Relaxed structures: Ti2Fe3As2

The amount of Y in Ti2Fe3As2 was varied, by putting it in place of one Ti atom (13-fold site) in cells of 49, 28 and 14 atoms. In each cell the atoms and the lattice relaxed.

Ti2Fe3As2 (R3m), relaxed in LDA (GPAW):
{"group": "R3m", "cell": {"a": 3.954, "c": 19.23}, "sites": [["As", "3a", 0, 0, 0.2585], ["As", "3a", 0, 0, 0.75], ["Fe", "3a", 0, 0, 0.1286], ["Fe", "3a", 0, 0, 0.3832], ["Fe", "3a", 0, 0, 0.8769], ["Ti", "3a", 0, 0, 0.0002], ["Ti", "3a", 0, 0, 0.5112]]}

Ti2Fe3As2 (R3m), relaxed in vdW-DF2 (VASP):
{"group": "R3m", "cell": {"a": 4.126, "c": 20.147}, "sites": [["As", "3a", 0, 0, 0.259], ["As", "3a", 0, 0, 0.7497], ["Fe", "3a", 0, 0, 0.1284], ["Fe", "3a", 0, 0, 0.3832], ["Fe", "3a", 0, 0, 0.8771], ["Ti", "3a", 0, 0, 0.0008], ["Ti", "3a", 0, 0, 0.5102]]}

Ti2Fe3As2 (R3m), relaxed in r2SCAN+rVV10 (our DFT code):
{"group": "R3m", "cell": {"a": 3.99, "c": 19.425}, "sites": [["As", "3a", 0, 0, 0.25], ["As", "3a", 0, 0, 0.7415], ["Fe", "3a", 0, 0, 0.1233], ["Fe", "3a", 0, 0, 0.6166], ["Fe", "3a", 0, 0, 0.8714], ["Ti", "3a", 0, 0, 0.489], ["Ti", "3a", 0, 0, 0.9997]]}

Y substituting for Ti (13-fold site) in Ti2Fe3As2 (R3m), 7.14% Y, relaxed in r2SCAN (our DFT code):
{"group": "R3", "cell": {"a": 10.65, "c": 19.561}, "sites": [["As", "3a", 0, 0, 0.0353], ["As", "3a", 0, 0, 0.5427], ["As", "9b", 0.0481, 0.8086, 0.7028], ["As", "9b", 0.0493, 0.8117, 0.2112], ["As", "9b", 0.1354, 0.4194, 0.5459], ["As", "9b", 0.1442, 0.4288, 0.0356], ["Fe", "3a", 0, 0, 0.1622], ["Fe", "3a", 0, 0, 0.4137], ["Fe", "3a", 0, 0, 0.6651], ["Fe", "9b", 0.0473, 0.81, 0.336], ["Fe", "9b", 0.0485, 0.8108, 0.0802], ["Fe", "9b", 0.0505, 0.7983, 0.8306], ["Fe", "9b", 0.1364, 0.4202, 0.4127], ["Fe", "9b", 0.1429, 0.4286, 0.6693], ["Fe", "9b", 0.1431, 0.4286, 0.162], ["Ti", "3a", 0, 0, 0.286], ["Ti", "9b", 0.0459, 0.8088, 0.4632], ["Ti", "9b", 0.0478, 0.809, 0.9524], ["Ti", "9b", 0.1444, 0.4303, 0.7964], ["Ti", "9b", 0.1462, 0.4301, 0.2861], ["Y", "3a", 0, 0, 0.8014]]}

Y substituting for Ti (13-fold site) in Ti2Fe3As2 (R3m), 7.14% Y, relaxed in PBEsol (our DFT code):
{"group": "R3", "cell": {"a": 10.607, "c": 19.442}, "sites": [["As", "3a", 0, 0, 0.0353], ["As", "3a", 0, 0, 0.5425], ["As", "9b", 0.0481, 0.8087, 0.7027], ["As", "9b", 0.0495, 0.8119, 0.2111], ["As", "9b", 0.1354, 0.4194, 0.5457], ["As", "9b", 0.1441, 0.4288, 0.0354], ["Fe", "3a", 0, 0, 0.1623], ["Fe", "3a", 0, 0, 0.4138], ["Fe", "3a", 0, 0, 0.6652], ["Fe", "9b", 0.0473, 0.81, 0.3359], ["Fe", "9b", 0.0485, 0.8108, 0.0802], ["Fe", "9b", 0.0504, 0.7988, 0.8307], ["Fe", "9b", 0.1364, 0.4202, 0.4129], ["Fe", "9b", 0.1429, 0.4285, 0.6692], ["Fe", "9b", 0.1432, 0.4286, 0.162], ["Ti", "3a", 0, 0, 0.2858], ["Ti", "9b", 0.0459, 0.8088, 0.4635], ["Ti", "9b", 0.0477, 0.8093, 0.9523], ["Ti", "9b", 0.1443, 0.4302, 0.7967], ["Ti", "9b", 0.1462, 0.4301, 0.2859], ["Y", "3a", 0, 0, 0.8014]]}

Y substituting for Ti (13-fold site) in Ti2Fe3As2 (R3m), 7.14% Y, relaxed in vdW-DF2 (VASP):
{"group": "R3", "cell": {"a": 10.991, "c": 20.248}, "sites": [["As", "3a", 0, 0, 0.1715], ["As", "3a", 0, 0, 0.6796], ["As", "9b", 0.0491, 0.238, 0.3458], ["As", "9b", 0.0493, 0.2468, 0.8346], ["As", "9b", 0.1421, 0.7146, 0.6784], ["As", "9b", 0.146, 0.717, 0.169], ["Fe", "3a", 0, 0, 0.05], ["Fe", "3a", 0, 0, 0.3008], ["Fe", "3a", 0, 0, 0.5515], ["Fe", "9b", 0.0476, 0.2381, 0.2186], ["Fe", "9b", 0.0478, 0.238, 0.7119], ["Fe", "9b", 0.0497, 0.2477, 0.9686], ["Fe", "9b", 0.1301, 0.7175, 0.5495], ["Fe", "9b", 0.1435, 0.7141, 0.0451], ["Fe", "9b", 0.1441, 0.715, 0.3009], ["Ti", "3a", 0, 0, 0.4278], ["Ti", "9b", 0.0473, 0.236, 0.5853], ["Ti", "9b", 0.0488, 0.2363, 0.0945], ["Ti", "9b", 0.1419, 0.7121, 0.9185], ["Ti", "9b", 0.142, 0.7145, 0.4279], ["Y", "3a", 0, 0, 0.9134]]}

Y substituting for Ti (13-fold site) in Ti2Fe3As2 (R3m), 7.14% Y, relaxed in r2SCAN+rVV10 (our DFT code):
{"group": "R3", "cell": {"a": 10.622, "c": 19.506}, "sites": [["As", "3a", 0, 0, 0.3998], ["As", "3a", 0, 0, 0.8924], ["As", "9b", 0.0481, 0.8086, 0.5599], ["As", "9b", 0.0493, 0.8117, 0.0683], ["As", "9b", 0.1355, 0.4195, 0.4031], ["As", "9b", 0.1441, 0.4288, 0.8927], ["Fe", "3a", 0, 0, 0.0194], ["Fe", "3a", 0, 0, 0.2708], ["Fe", "3a", 0, 0, 0.5223], ["Fe", "9b", 0.0474, 0.81, 0.1931], ["Fe", "9b", 0.0485, 0.8108, 0.9373], ["Fe", "9b", 0.0505, 0.7985, 0.6878], ["Fe", "9b", 0.1365, 0.4204, 0.2699], ["Fe", "9b", 0.1429, 0.4286, 0.5264], ["Fe", "9b", 0.1431, 0.4286, 0.0191], ["Ti", "3a", 0, 0, 0.143], ["Ti", "9b", 0.046, 0.8088, 0.3204], ["Ti", "9b", 0.0478, 0.8091, 0.8095], ["Ti", "9b", 0.1443, 0.4303, 0.6536], ["Ti", "9b", 0.1462, 0.43, 0.1432], ["Y", "3a", 0, 0, 0.6586]]}

Y substituting for Ti (13-fold site) in Ti2Fe3As2 (R3m), 12.5% Y, relaxed in r2SCAN (our DFT code):
{"group": "R3m", "cell": {"a": 8.094, "c": 19.596}, "sites": [["As", "3a", 0, 0, 0.2591], ["As", "3a", 0, 0, 0.7492], ["As", "9b", 0.1667, 0.3334, 0.0835], ["As", "9b", 0.1728, 0.3457, 0.593], ["Fe", "3a", 0, 0, 0.1275], ["Fe", "3a", 0, 0, 0.3802], ["Fe", "3a", 0, 0, 0.8768], ["Fe", "9b", 0.0175, 0.5088, 0.8777], ["Fe", "9b", 0.167, 0.334, 0.7168], ["Fe", "9b", 0.1722, 0.3444, 0.4602], ["Ti", "3a", 0, 0, 0.002], ["Ti", "9b", 0.001, 0.5005, 0.9996], ["Ti", "9b", 0.1678, 0.3356, 0.8438], ["Y", "3a", 0, 0, 0.5158]]}

Y substituting for Ti (13-fold site) in Ti2Fe3As2 (R3m), 12.5% Y, relaxed in PBEsol (our DFT code):
{"group": "R3m", "cell": {"a": 8.056, "c": 19.488}, "sites": [["As", "3a", 0, 0, 0.2492], ["As", "3a", 0, 0, 0.759], ["As", "9b", 0.1667, 0.3334, 0.5833], ["As", "9b", 0.1729, 0.3457, 0.0929], ["Fe", "3a", 0, 0, 0.3768], ["Fe", "3a", 0, 0, 0.6274], ["Fe", "3a", 0, 0, 0.8803], ["Fe", "9b", 0.0165, 0.5082, 0.3778], ["Fe", "9b", 0.167, 0.334, 0.2167], ["Fe", "9b", 0.1721, 0.3443, 0.9603], ["Ti", "3a", 0, 0, 0.5018], ["Ti", "9b", 0.0005, 0.5002, 0.4995], ["Ti", "9b", 0.1679, 0.3357, 0.3441], ["Y", "3a", 0, 0, 0.0157]]}

Y substituting for Ti (13-fold site) in Ti2Fe3As2 (R3m), 12.5% Y, relaxed in LDA (GPAW):
{"group": "R3m", "cell": {"a": 7.99, "c": 19.348}, "sites": [["As", "3a", 0, 0, 0.259], ["As", "3a", 0, 0, 0.7492], ["As", "9b", 0.1667, 0.3334, 0.0832], ["As", "9b", 0.1727, 0.3454, 0.5929], ["Fe", "3a", 0, 0, 0.1274], ["Fe", "3a", 0, 0, 0.3802], ["Fe", "3a", 0, 0, 0.8769], ["Fe", "9b", 0.0157, 0.5078, 0.878], ["Fe", "9b", 0.167, 0.3339, 0.7166], ["Fe", "9b", 0.172, 0.3439, 0.4604], ["Ti", "3a", 0, 0, 0.0018], ["Ti", "9b", 0.0003, 0.5002, 0.9996], ["Ti", "9b", 0.1679, 0.3358, 0.844], ["Y", "3a", 0, 0, 0.5153]]}

Y substituting for Ti (13-fold site) in Ti2Fe3As2 (R3m), 12.5% Y, relaxed in vdW-DF2 (VASP):
{"group": "R3m", "cell": {"a": 8.356, "c": 20.29}, "sites": [["As", "3a", 0, 0, 0.2599], ["As", "3a", 0, 0, 0.7483], ["As", "9b", 0.1668, 0.3337, 0.0832], ["As", "9b", 0.1728, 0.3456, 0.5935], ["Fe", "3a", 0, 0, 0.1272], ["Fe", "3a", 0, 0, 0.3798], ["Fe", "3a", 0, 0, 0.8772], ["Fe", "9b", 0.0198, 0.5099, 0.8784], ["Fe", "9b", 0.1671, 0.3341, 0.7165], ["Fe", "9b", 0.173, 0.3461, 0.4598], ["Ti", "3a", 0, 0, 0.0025], ["Ti", "9b", 0.0013, 0.5007, 0.0001], ["Ti", "9b", 0.1679, 0.3359, 0.843], ["Y", "3a", 0, 0, 0.5154]]}

Y substituting for Ti (13-fold site) in Ti2Fe3As2 (R3m), 12.5% Y, relaxed in r2SCAN+rVV10 (our DFT code):
{"group": "R3m", "cell": {"a": 8.072, "c": 19.54}, "sites": [["As", "3a", 0, 0, 0.2491], ["As", "3a", 0, 0, 0.7591], ["As", "9b", 0.1667, 0.3335, 0.5834], ["As", "9b", 0.1728, 0.3456, 0.093], ["Fe", "3a", 0, 0, 0.3767], ["Fe", "3a", 0, 0, 0.6275], ["Fe", "3a", 0, 0, 0.8803], ["Fe", "9b", 0.0172, 0.5086, 0.3777], ["Fe", "9b", 0.167, 0.334, 0.2168], ["Fe", "9b", 0.1721, 0.3442, 0.9602], ["Ti", "3a", 0, 0, 0.5019], ["Ti", "9b", 0.0008, 0.5004, 0.4995], ["Ti", "9b", 0.1678, 0.3356, 0.3439], ["Y", "3a", 0, 0, 0.0158]]}

Y substituting for Ti (13-fold site) in Ti2Fe3As2 (R3m), 25% Y, spin-polarized, relaxed in r2SCAN (our DFT code):
14
Lattice="2.0537 3.5572 0 -2.0537 3.5572 0 2.0537 -1.1857 14.543" pbc="T T T"
Ti 2.054 3.557 0.287
Fe 0 2.371 1.321
As 0 4.743 1.973
Fe 2.054 3.557 2.767
Ti 0 2.371 3.888
Fe 0 4.743 4.394
As 2.054 3.557 5.467
Ti 0 4.743 6.815
Fe 2.054 3.557 8.095
Fe 2.054 1.186 9.044
As 0 2.371 9.381
Y 2.054 3.557 11.182
Fe 0 2.371 12.66
As 2.054 1.186 13.263

Y substituting for Ti (13-fold site) in Ti2Fe3As2 (R3m), 25% Y, spin-polarized, relaxed in PBEsol (our DFT code) (doubtful):
14
Lattice="1.987 3.4416 0 -1.987 3.4416 0 1.987 -1.1472 14.0116" pbc="T T T"
Ti 1.987 3.442 0.258
Fe 0 2.294 1.253
As 0 4.589 1.894
Fe 1.987 3.442 2.783
Ti 0 2.294 3.729
Fe 0 4.589 4.362
As 1.987 3.442 5.304
Ti 0 4.589 6.749
Fe 1.987 3.442 7.742
As 0 2.294 8.463
Fe 1.987 1.147 9.12
Y 1.987 3.442 10.71
Fe 0 2.294 12.054
As 1.987 1.147 12.807

Y substituting for Ti (13-fold site) in Ti2Fe3As2 (R3m), 25% Y, spin-polarized, relaxed in vdW-DF2 (VASP) (doubtful):
14
Lattice="2.0724 3.5895 0 -2.0724 3.5895 0 2.0724 -1.1965 15.0115" pbc="T T T"
Ti 2.072 3.589 0.356
Fe 0 2.393 1.37
As 0 4.786 1.992
Fe 2.072 3.589 2.955
Ti 0 2.393 3.895
Fe 0 4.786 4.56
As 2.072 3.589 5.581
Ti 0 4.786 7.014
Fe 2.072 3.589 8.244
Fe 2.072 1.196 9.302
As 0 2.393 9.714
Y 2.072 3.589 11.581
Fe 0 2.393 13.138
As 2.072 1.196 13.753

Y substituting for Ti (13-fold site) in Ti2Fe3As2 (R3m), 25% Y, spin-polarized, relaxed in r2SCAN+rVV10 (our DFT code):
14
Lattice="2.0476 3.5465 0 -2.0476 3.5465 0 2.0476 -1.1822 14.4608" pbc="T T T"
Ti 2.048 3.547 0.281
Fe 0 2.364 1.31
As 0 4.729 1.952
Fe 2.048 3.547 2.756
Ti 0 2.364 3.869
Fe 0 4.729 4.37
As 2.048 3.547 5.441
Ti 0 4.729 6.781
Fe 2.048 3.547 8.054
Fe 2.048 1.182 9.004
As 0 2.364 9.33
Y 2.048 3.547 11.121
Fe 0 2.364 12.573
As 2.048 1.182 13.185
